Computed properties of FePb2TaSe6 (Fm-3m)

This crystal was modelled from ScPb2TaO6 (Fm-3m) by replacing Sc by Fe, then replacing O by Se.

The geometry is from PBE (VASP, 520 eV cutoff) under symmetry constraints. Single-point runs followed with LDA+U (GPAW; U = 4.0 eV on Fe 3d) and r2SCAN (VASP).

Computing times, on virtual CPUs of a shared server
Method | k-points | One run
PBE (VASP) | 6×6×6 | not given
LDA+U (GPAW) | 6×6×6 | 7.9 min on 6 CPUs
r2SCAN (VASP) | 6×6×6 | not given
One run is the wall time to compute the 10-atom cell from scratch, at fixed geometry with those k-points, plus any analysis of its bands, orbitals and charges, which differs between methods.

A machine-learned potential finds that this structure, once disturbed, distorts and gains at least 184 meV per atom. The density of states is a broadened average over interpolated bands, and can be 20% or more from the value at the Fermi level itself. Bulk FePb2TaSe6 was computed with parallel spins. At its relaxed geometry under PBE, one antiparallel start ends about 45 meV per magnetic atom higher, and no other order was tried.

Property | Method and value
Formation energy (eV/atom) | PBE gives −0.182
Spin moment per atom (μB) | PBE gives 0.42, LDA+U gives 0.46, r2SCAN gives 0.49
Volume per atom (Å³) | PBE gives 25.34
Density of states at E_F (states/eV per atom) | PBE gives 0.72, LDA+U gives 0.45, r2SCAN gives 0.43

It has no band gap in PBE, and the states at the Fermi level are mainly Fe d and Se p.

data_FePb2TaSe6
_symmetry_space_group_name_H-M 'Fm-3m'
_symmetry_Int_Tables_number 225
_cell_length_a 10.045
_cell_length_b 10.045
_cell_length_c 10.045
_cell_angle_alpha 90
_cell_angle_beta 90
_cell_angle_gamma 90
loop_
_atom_site_label
_atom_site_fract_x
_atom_site_fract_y
_atom_site_fract_z
Se1 0 0 0.247
Fe1 0 0 0
Ta1 0 0 0.5
Pb1 0.25 0.25 0.25